Relaxed structures: In5Ga3N8

In In5Ga3N8, every Ga atom was replaced by B, Al or Sc. Each began in the structure of In5Ga3N8, and the atoms and the lattice relaxed within its symmetry.

In5Al3N8 (Cmm2), relaxed in PBEsol (VASP):
{"group": "Cmm2", "cell": {"a": 6.717, "b": 6.724, "c": 9.502}, "sites": [["Al", "2b", 0, 0.5, 0.0188], ["Al", "4c", 0.25, 0.25, 0.2404], ["In", "2a", 0, 0, 0.0179], ["In", "2a", 0, 0, 0.4828], ["In", "2b", 0, 0.5, 0.4805], ["In", "4c", 0.25, 0.25, 0.7596], ["N", "4d", 0.2298, 0.5, 0.1391], ["N", "4d", 0.2496, 0, 0.6207], ["N", "4e", 0, 0.2466, 0.3409], ["N", "4e", 0, 0.2725, 0.8992]]}

In5Al3N8 (Cmm2), held on the lattice of In5Ga3N8, relaxed in PBEsol (VASP):
{"group": "Cmm2", "cell": {"a": 6.777, "b": 6.78, "c": 9.636}, "sites": [["Al", "2b", 0, 0.5, 0.0183], ["Al", "4c", 0.25, 0.25, 0.2406], ["In", "2a", 0, 0, 0.0175], ["In", "2a", 0, 0, 0.4831], ["In", "2b", 0, 0.5, 0.4811], ["In", "4c", 0.25, 0.25, 0.7595], ["N", "4d", 0.2299, 0.5, 0.1387], ["N", "4d", 0.2494, 0, 0.6208], ["N", "4e", 0, 0.2467, 0.3415], ["N", "4e", 0, 0.2724, 0.8988]]}
